Relaxed structures: InGa2AlP4

Films of InGa2AlP4 with (11-20) faces were cut to different thicknesses. Each has the bulk's composition, and bare surfaces. Indices refer to the conventional cell of the ordered crystal (P3m1). The in-plane lattice was held at the bulk's, and all atoms relaxed.

InGa2AlP4 (P3m1), relaxed in HSE06:
{"group": "P3m1", "cell": {"a": 3.93, "c": 12.977}, "sites": [["Al", "1a", 0, 0, 0.9924], ["Ga", "1a", 0, 0, 0.5076], ["Ga", "1b", "1/3", "2/3", 0.7506], ["In", "1b", "1/3", "2/3", 0.2518], ["P", "1a", 0, 0, 0.1744], ["P", "1a", 0, 0, 0.6909], ["P", "1b", "1/3", "2/3", 0.4482], ["P", "1b", "1/3", "2/3", 0.934]]}

The (11-20) surface of InGa2AlP4 (P3m1), 3.9 Å film, relaxed in HSE06:
16
Lattice="12.9775 0 0 0 6.8076 0 0 0 14.9572" pbc="T T F"
P 10.816 5.697 6.149
P 0.934 3.444 6.398
P 7.311 3.477 6.367
P 4.133 5.552 6.405
In 9.674 3.722 7.134
Al 12.901 5.391 7.101
Ga 3.091 3.647 7.175
Ga 6.294 5.377 7.193
Ga 3.091 0.243 7.782
In 9.674 0.318 7.823
Ga 6.294 1.973 7.765
Al 12.901 1.987 7.857
P 0.934 0.04 8.559
P 7.311 0.074 8.59
P 4.133 2.148 8.552
P 10.816 2.293 8.808

The (11-20) surface of InGa2AlP4 (P3m1), 3.9 Å film, relaxed in PBEsol:
16
Lattice="12.9358 0 0 0 6.7777 0 0 0 14.9572" pbc="T T F"
P 10.784 5.668 6.133
P 0.937 3.427 6.367
P 7.287 3.479 6.36
P 4.119 5.517 6.399
Al 12.862 5.366 7.115
Ga 3.078 3.618 7.18
In 9.642 3.709 7.155
Ga 6.27 5.365 7.205
Ga 3.078 0.229 7.777
In 9.642 0.32 7.802
Ga 6.27 1.976 7.752
Al 12.862 1.977 7.842
P 0.937 0.039 8.59
P 7.287 0.09 8.598
P 4.119 2.128 8.559
P 10.784 2.279 8.824

The (11-20) surface of InGa2AlP4 (P3m1), 3.9 Å film, relaxed in r2SCAN:
16
Lattice="12.9835 0 0 0 6.7973 0 0 0 14.9572" pbc="T T F"
P 10.824 5.691 6.145
P 0.94 3.439 6.402
P 7.309 3.475 6.377
P 4.135 5.538 6.42
In 9.677 3.719 7.137
Al 12.91 5.386 7.094
Ga 3.092 3.636 7.172
Ga 6.292 5.369 7.196
Ga 3.092 0.237 7.785
In 9.677 0.32 7.82
Ga 6.292 1.97 7.761
Al 12.91 1.988 7.863
P 4.135 2.14 8.537
P 0.94 0.04 8.555
P 7.309 0.076 8.58
P 10.824 2.292 8.813

The (11-20) surface of InGa2AlP4 (P3m1), 5.9 Å film, relaxed in HSE06:
24
Lattice="12.9775 0 0 0 6.8076 0 0 0 16.9144" pbc="T T F"
P 10.752 5.873 6.161
P 7.173 3.268 6.34
P 0.89 3.295 6.382
P 4.054 5.766 6.38
In 9.6 3.74 6.69
Ga 3.088 3.727 6.893
Ga 6.254 5.316 6.898
Al 12.888 5.336 6.854
P 4.103 2.236 8.457
Al 0.205 2.328 8.457
Ga 6.538 2.309 8.457
P 10.773 2.331 8.457
Ga 3.333 6.733 8.457
In 9.933 6.748 8.457
P 0.898 6.8 8.457
P 7.302 6.794 8.457
Ga 3.088 3.727 10.021
Ga 6.254 5.316 10.016
Al 12.888 5.336 10.06
In 9.6 3.74 10.224
P 0.89 3.295 10.532
P 4.054 5.766 10.534
P 7.173 3.268 10.574
P 10.752 5.873 10.753

The (11-20) surface of InGa2AlP4 (P3m1), 5.9 Å film, relaxed in PBEsol:
24
Lattice="12.9358 0 0 0 6.7777 0 0 0 16.9144" pbc="T T F"
P 10.71 5.86 6.154
P 7.139 3.248 6.337
P 0.894 3.269 6.366
P 4.041 5.746 6.378
In 9.561 3.732 6.712
Ga 3.078 3.715 6.912
Ga 6.23 5.289 6.921
Al 12.842 5.304 6.869
P 4.095 2.216 8.457
Al 0.223 2.33 8.457
Ga 6.517 2.312 8.457
P 10.75 2.316 8.457
Ga 3.327 6.688 8.457
In 9.903 6.705 8.457
P 0.908 6.775 8.457
P 7.282 6.775 8.457
Ga 3.078 3.715 10.002
Ga 6.23 5.289 9.994
Al 12.842 5.304 10.045
In 9.561 3.732 10.203
P 0.894 3.269 10.548
P 4.041 5.746 10.537
P 7.139 3.248 10.577
P 10.71 5.86 10.76

The (11-20) surface of InGa2AlP4 (P3m1), 5.9 Å film, relaxed in r2SCAN:
24
Lattice="12.9835 0 0 0 6.7973 0 0 0 16.9144" pbc="T T F"
P 10.76 5.866 6.158
P 7.166 3.265 6.343
P 0.9 3.295 6.384
P 4.059 5.751 6.387
In 9.6 3.732 6.687
Al 12.899 5.335 6.847
Ga 3.092 3.718 6.899
Ga 6.254 5.308 6.906
P 4.106 2.228 8.457
Al 0.206 2.324 8.457
Ga 6.533 2.306 8.457
P 10.782 2.326 8.457
Ga 3.332 6.721 8.457
In 9.932 6.735 8.457
P 0.904 6.791 8.457
P 7.3 6.787 8.457
Ga 3.092 3.718 10.016
Ga 6.254 5.308 10.009
Al 12.899 5.335 10.067
In 9.6 3.732 10.227
P 0.9 3.295 10.53
P 4.059 5.751 10.527
P 7.166 3.265 10.571
P 10.76 5.866 10.756

The (11-20) surface of InGa2AlP4 (P3m1), 7.8 Å film, relaxed in HSE06:
32
Lattice="12.9775 0 0 0 6.8076 0 0 0 18.8715" pbc="T T F"
P 10.756 5.824 6.079
P 0.886 3.326 6.403
P 7.158 3.313 6.354
P 4.039 5.731 6.405
In 9.578 3.754 6.769
Al 12.847 5.328 6.938
Ga 3.059 3.734 7.014
Ga 6.215 5.316 7.012
In 9.849 6.784 8.258
Al 0.158 2.288 8.381
Ga 6.499 2.281 8.382
Ga 3.293 6.773 8.386
P 4.087 2.238 8.492
P 10.752 2.314 8.454
P 0.886 6.803 8.471
P 7.271 6.807 8.476
P 0.886 3.399 10.401
P 7.271 3.403 10.395
P 4.087 5.642 10.379
P 10.752 5.717 10.418
Ga 3.293 3.37 10.485
Al 0.158 5.692 10.49
Ga 6.499 5.685 10.489
In 9.849 3.38 10.614
Ga 3.059 0.33 11.858
Ga 6.215 1.913 11.859
Al 12.847 1.924 11.934
In 9.578 0.35 12.103
P 4.039 2.328 12.467
P 0.886 6.729 12.469
P 7.158 6.717 12.518
P 10.756 2.42 12.792

The (11-20) surface of InGa2AlP4 (P3m1), 7.8 Å film, relaxed in PBEsol:
32
Lattice="12.9358 0 0 0 6.7777 0 0 0 18.8715" pbc="T T F"
P 10.716 5.809 6.072
P 0.888 3.3 6.389
P 7.127 3.295 6.364
P 4.024 5.71 6.414
In 9.539 3.752 6.803
Ga 3.045 3.72 7.037
Ga 6.188 5.287 7.042
Al 12.797 5.293 6.961
In 9.815 6.748 8.258
Al 0.169 2.283 8.382
Ga 6.478 2.279 8.396
Ga 3.286 6.737 8.399
P 7.248 0.008 8.48
P 4.079 2.222 8.496
P 10.724 2.301 8.464
P 0.894 6.775 8.475
P 0.894 3.386 10.396
P 7.248 3.397 10.391
P 4.079 5.611 10.376
P 10.724 5.689 10.408
Ga 3.286 3.348 10.473
Al 0.169 5.672 10.489
Ga 6.478 5.668 10.476
In 9.815 3.359 10.613
Ga 3.045 0.331 11.835
Ga 6.188 1.898 11.829
Al 12.797 1.904 11.911
In 9.539 0.363 12.068
P 4.024 2.321 12.457
P 0.888 6.689 12.483
P 7.127 6.683 12.508
P 10.716 2.42 12.8

The (11-20) surface of InGa2AlP4 (P3m1), 7.8 Å film, relaxed in r2SCAN:
32
Lattice="12.9835 0 0 0 6.7973 0 0 0 18.8715" pbc="T T F"
P 10.764 5.819 6.074
P 0.897 3.323 6.407
P 7.154 3.31 6.365
P 4.044 5.718 6.42
In 9.58 3.749 6.768
Al 12.86 5.327 6.925
Ga 3.063 3.723 7.017
Ga 6.216 5.309 7.019
In 9.848 6.771 8.256
Al 0.158 2.284 8.382
Ga 6.494 2.278 8.389
Ga 3.291 6.762 8.393
P 7.268 0.001 8.474
P 4.089 2.232 8.49
P 10.759 2.309 8.453
P 0.89 6.792 8.467
P 0.89 3.393 10.404
P 7.268 3.4 10.397
P 4.089 5.631 10.381
P 10.759 5.708 10.418
Ga 3.291 3.364 10.479
Al 0.158 5.682 10.489
Ga 6.494 5.676 10.483
In 9.848 3.372 10.616
Ga 3.063 0.325 11.855
Ga 6.216 1.91 11.852
Al 12.86 1.929 11.947
In 9.58 0.35 12.104
P 4.044 2.319 12.451
P 0.897 6.722 12.464
P 7.154 6.708 12.507
P 10.764 2.42 12.798

The (11-20) surface of InGa2AlP4 (P3m1), 9.8 Å film, relaxed in HSE06:
40
Lattice="12.9775 0 0 0 6.8076 0 0 0 20.8287" pbc="T T F"
P 10.744 5.844 6.072
P 0.876 3.321 6.414
P 7.13 3.308 6.366
P 4.02 5.747 6.428
In 9.558 3.765 6.694
Al 12.832 5.325 6.925
Ga 3.044 3.743 7.01
Ga 6.195 5.316 7.006
P 10.751 2.298 8.34
In 9.839 6.773 8.276
Al 0.155 2.291 8.404
Ga 6.479 2.289 8.415
Ga 3.282 6.769 8.43
P 0.878 0.001 8.457
P 7.261 0.011 8.458
P 4.076 2.23 8.478
P 0.887 3.382 10.414
Ga 3.289 3.394 10.414
P 7.228 3.384 10.414
In 9.791 3.373 10.414
Al 0.127 5.663 10.414
P 4.07 5.673 10.414
Ga 6.479 5.67 10.414
P 10.73 5.71 10.414
P 0.878 0.001 12.372
P 7.261 0.011 12.371
P 4.076 2.23 12.351
Al 0.155 2.291 12.424
Ga 6.479 2.289 12.413
Ga 3.282 6.769 12.398
P 10.751 2.298 12.489
In 9.839 6.773 12.553
Ga 3.044 3.743 13.819
Ga 6.195 5.316 13.822
Al 12.832 5.325 13.903
In 9.558 3.765 14.134
P 0.876 3.321 14.415
P 4.02 5.747 14.4
P 7.13 3.308 14.462
P 10.744 5.844 14.757

The (11-20) surface of InGa2AlP4 (P3m1), 9.8 Å film, relaxed in PBEsol:
40
Lattice="12.9358 0 0 0 6.7777 0 0 0 20.8287" pbc="T T F"
P 10.702 5.832 6.072
P 0.877 3.295 6.405
P 7.097 3.288 6.378
P 4.005 5.726 6.44
In 9.516 3.764 6.729
Ga 3.028 3.732 7.04
Ga 6.167 5.284 7.044
Al 12.779 5.289 6.95
P 10.724 2.285 8.345
In 9.804 6.736 8.284
Al 0.167 2.285 8.409
Ga 6.457 2.285 8.429
Ga 3.276 6.732 8.443
P 0.886 0.002 8.46
P 7.238 0.019 8.469
P 4.066 2.214 8.487
P 0.897 3.369 10.414
Ga 3.286 3.379 10.414
P 7.203 3.372 10.414
In 9.758 3.352 10.414
Al 0.135 5.641 10.414
P 4.064 5.646 10.414
Ga 6.461 5.648 10.414
P 10.699 5.684 10.414
P 4.066 2.214 12.342
P 0.886 0.002 12.369
P 7.238 0.019 12.36
Al 0.167 2.285 12.419
Ga 6.457 2.285 12.4
Ga 3.276 6.732 12.386
P 10.724 2.285 12.483
In 9.804 6.736 12.545
Ga 3.028 3.732 13.789
Ga 6.167 5.284 13.785
Al 12.779 5.289 13.878
In 9.516 3.764 14.099
P 0.877 3.295 14.424
P 4.005 5.726 14.389
P 7.097 3.288 14.45
P 10.702 5.832 14.757

The (11-20) surface of InGa2AlP4 (P3m1), 9.8 Å film, relaxed in r2SCAN:
40
Lattice="12.9835 0 0 0 6.7973 0 0 0 20.8287" pbc="T T F"
P 10.753 5.838 6.068
P 0.888 3.319 6.417
P 7.126 3.305 6.377
P 4.026 5.734 6.443
In 9.559 3.759 6.694
Al 12.845 5.323 6.914
Ga 3.049 3.734 7.017
Ga 6.195 5.308 7.017
P 10.761 2.293 8.339
In 9.838 6.76 8.274
Al 0.157 2.286 8.404
Ga 6.474 2.286 8.421
Ga 3.282 6.758 8.436
P 0.883 0 8.455
P 7.259 0.013 8.461
P 4.078 2.225 8.482
P 0.891 3.376 10.414
Ga 3.287 3.388 10.414
P 7.224 3.379 10.414
In 9.789 3.365 10.414
Al 0.126 5.655 10.414
P 4.071 5.664 10.414
Ga 6.476 5.662 10.414
P 10.737 5.702 10.414
P 4.078 2.225 12.347
P 0.883 0 12.373
P 7.259 0.013 12.367
Al 0.157 2.286 12.425
Ga 6.474 2.286 12.407
Ga 3.282 6.758 12.393
P 10.761 2.293 12.49
In 9.838 6.76 12.555
Ga 3.049 3.734 13.812
Ga 6.195 5.308 13.811
Al 12.845 5.323 13.915
In 9.559 3.759 14.135
P 0.888 3.319 14.412
P 4.026 5.734 14.386
P 7.126 3.305 14.452
P 10.753 5.838 14.761
